Relaxed structures: Ta2HfSi6

Films of Ta2HfSi6 with (001) faces were cut to different thicknesses. Each has the bulk's composition, and bare surfaces. Indices refer to the conventional cell of the ordered crystal (C222). On the hexagonal axes of the simpler crystal in which Hf and Ta aren't told apart, (001) is of the type {0001}. The in-plane lattice was held at the bulk's, and all atoms relaxed.

The (001) surface of Ta2HfSi6 (C222), 6.6 Å film, relaxed in PBEsol (VASP):
9
Lattice="4.7975 -0.0002 0 -2.3764 4.1675 0 0 0 17.4649" pbc="T T F"
Si 1.233 0.584 6.466
Si 1.188 3.583 6.466
Ta -1.188 2.084 6.639
Si 3.674 0.652 8.732
Hf 1.211 2.084 8.732
Si -1.253 3.515 8.732
Ta 2.399 0 10.826
Si -0.104 1.361 10.999
Si 2.525 2.806 10.999

The (001) surface of Ta2HfSi6 (C222), 13.3 Å film, relaxed in PBEsol (VASP):
18
Lattice="4.7975 -0.0002 0 -2.3764 4.1675 0 0 0 24.1016" pbc="T T F"
Si 1.231 0.54 6.445
Si 1.19 3.627 6.445
Ta -1.188 2.084 6.648
Hf 1.211 2.084 8.655
Si 3.681 0.657 8.759
Si -1.26 3.511 8.759
Si 0.001 1.35 10.946
Si 2.42 2.818 10.946
Ta 2.399 0 10.955
Ta -1.188 2.084 13.147
Si 1.172 0.67 13.156
Si 1.249 3.498 13.156
Si 3.674 0.644 15.343
Si -1.253 3.523 15.343
Hf 1.211 2.084 15.447
Ta 2.399 0 17.453
Si -0.14 1.337 17.657
Si 2.561 2.831 17.657

The (001) surface of Ta2HfSi6 (C222), 19.9 Å film, relaxed in PBEsol (VASP):
27
Lattice="4.7975 -0.0002 0 -2.3764 4.1675 0 0 0 30.7382" pbc="T T F"
Si 1.228 0.544 6.441
Si 1.193 3.624 6.441
Ta -1.188 2.084 6.644
Hf 1.211 2.084 8.656
Si 3.683 0.655 8.752
Si -1.262 3.513 8.752
Ta 2.399 0 10.948
Si 0.001 1.356 10.949
Si 2.42 2.811 10.949
Si 1.165 0.66 13.138
Si 1.256 3.507 13.138
Ta -1.188 2.084 13.162
Si 3.672 0.654 15.369
Hf 1.211 2.084 15.369
Si -1.251 3.514 15.369
Ta 2.399 0 17.577
Si -0.004 1.339 17.6
Si 2.425 2.828 17.6
Si 1.178 0.673 19.789
Ta -1.188 2.084 19.791
Si 1.243 3.494 19.789
Si 3.677 0.644 21.986
Si -1.256 3.524 21.986
Hf 1.211 2.084 22.082
Ta 2.399 0 24.094
Si -0.136 1.336 24.297
Si 2.557 2.832 24.297
